Relaxed structures: CuGeSiP3

The Cu and Ge atoms of CuGeSiP3 were arranged in different patterns on the sites that they share. All patterns used one cell of 12 atoms with 4 of these sites, and the atoms and the lattice relaxed.

CuGeSiP3 (P1), Cm order with 71% unlike pairs, relaxed in r2SCAN (VASP):
12
Lattice="6.1744 1.8633 0.0002 3.8957 -1.8631 4.8045 2.2789 -3.7275 -4.8051" pbc="T T T"
Si 5.652 -3.728 -3.114
P 3.408 -3.728 -2.853
Ge 8.942 -3.728 -1.557
Ge 2.767 -1.865 -1.557
P 6.682 -3.726 -1.161
P 6.682 0.001 -1.16
Cu 12.344 -3.726 0
Cu 6.17 -1.863 0
P 10.131 -3.727 0.47
P 3.956 -1.864 0.47
Si 9.548 -1.864 1.691
P 7.304 -1.864 1.952

CuGeSiP3 (P1), Cm order with 71% unlike pairs, relaxed in PBEsol (GPAW):
12
Lattice="6.1768 1.8674 0.0064 3.902 -1.8672 4.8018 2.2748 -3.7351 -4.7958" pbc="T T T"
Si 5.65 -3.735 -3.105
P 3.4 -3.735 -2.857
Ge 2.769 -1.867 -1.551
Ge 8.946 -3.735 -1.544
P 6.674 -3.735 -1.137
P 6.674 0 -1.136
Cu 6.174 -1.867 0
P 10.148 -3.735 0.483
P 3.971 -1.868 0.476
Si 9.552 -1.868 1.697
P 7.302 -1.867 1.945
Cu 3.899 -1.867 4.796

CuGeSiP3 (Cc), relaxed in PBEsol (GPAW):
{"group": "Cc", "cell": {"a": 6.467, "b": 11.196, "c": 6.48, "beta": 109.4}, "sites": [["Cu", "4a", 0.4029, 0.4135, 0.5013], ["Ge", "4a", 0.4226, 0.0829, 0.5065], ["P", "4a", 0.2697, 0.0863, 0.1211], ["P", "4a", 0.2779, 0.2522, 0.6295], ["P", "4a", 0.2992, 0.4191, 0.1351], ["Si", "4a", 0.3999, 0.2525, 0.0071]]}

CuGeSiP3 (Cm), Cm order with 57% unlike pairs, relaxed in r2SCAN (VASP):
{"group": "Cm", "cell": {"a": 6.501, "b": 11.21, "c": 6.459, "beta": 109.64}, "sites": [["Cu", "4b", 0.1593, 0.1664, 0.0138], ["Ge", "4b", 0.1591, 0.331, 0.4835], ["P", "2a", 0.0294, 0.5, 0.6445], ["P", "2a", 0.0319, 0, 0.1233], ["P", "4b", 0.0227, 0.3325, 0.1103], ["P", "4b", 0.0458, 0.1635, 0.6472], ["Si", "2a", 0.1424, 0, 0.4867], ["Si", "2a", 0.1673, 0.5, 0.0368]]}

CuGeSiP3 (Cm), Cm order with 57% unlike pairs, relaxed in PBEsol (GPAW):
{"group": "Cm", "cell": {"a": 6.506, "b": 11.213, "c": 6.46, "beta": 109.68}, "sites": [["Cu", "4b", 0.1647, 0.1664, 0.9845], ["Ge", "4b", 0.1646, 0.3314, 0.5161], ["P", "2a", 0.2917, 0, 0.879], ["P", "2a", 0.2953, 0.5, 0.3554], ["P", "4b", 0.2772, 0.1633, 0.3509], ["P", "4b", 0.3034, 0.3317, 0.8924], ["Si", "2a", 0.157, 0.5, 0.9635], ["Si", "2a", 0.1824, 0, 0.5133]]}
